Crystal record: CoNiSn4 (P4/mmm)

This crystal was modelled from CoNiSi4 (P4/mmm; itself made from NiSi2 by substitution) by replacing Si by Sn.

PBEsol: plane-wave DFT (VASP), gave the structure
MACE-MPA-0: machine-learned potential, relaxed for itself
r2SCAN+rVV10: meta-GGA DFT (VASP), at the PBEsol geometry

Computing times, on virtual CPUs of a shared server
Method | k-points | One run
PBEsol (VASP) | 9×9×7 | 99 s on 1 CPU
r2SCAN+rVV10 (VASP) | 9×9×7 | 4.5 min on 2 CPUs
MACE-MPA-0 | n/a | under 1 s on 1 CPU
One run is the wall time to compute the 6-atom cell from scratch, at fixed geometry with those k-points, plus any analysis of its bands, orbitals and charges, which differs between methods.

The density of states is a broadened average over interpolated bands, and can be 20% or more from the value at the Fermi level itself. The properties listed below are for a state with no moment on Co or Ni.

data_CoNiSn4
_symmetry_space_group_name_H-M 'P4/mmm'
_symmetry_Int_Tables_number 123
_cell_length_a 4.35
_cell_length_b 4.35
_cell_length_c 6.133
_cell_angle_alpha 90
_cell_angle_beta 90
_cell_angle_gamma 90
loop_
_atom_site_label
_atom_site_fract_x
_atom_site_fract_y
_atom_site_fract_z
Sn1 0 0.5 0.2476
Co1 0 0 0
Ni1 0.5 0.5 0.5

Property | Method and value
Formation energy (eV/atom) | PBEsol gives −0.203, MACE-MPA-0 gives −0.135
Volume per atom (Å³) | PBEsol gives 19.34, MACE-MPA-0 gives 20.21
Bulk modulus (GPa) | MACE-MPA-0 gives 80
Density of states at E_F (states/eV per atom) | PBEsol gives 0.39, r2SCAN+rVV10 gives 0.31
Shear modulus (GPa) | MACE-MPA-0 gives 33
Debye temperature from elasticity (K) | MACE-MPA-0 gives 249
Highest phonon at Γ (cm⁻¹) | PBEsol gives 201, MACE-MPA-0 gives 190

It has no band gap in PBEsol. Local-orbital RPBE in the program SIESTA disagrees on the formation energy, giving 0.051 eV/atom.

At 0 K, PBEsol finds no imaginary vibration at the zone centre.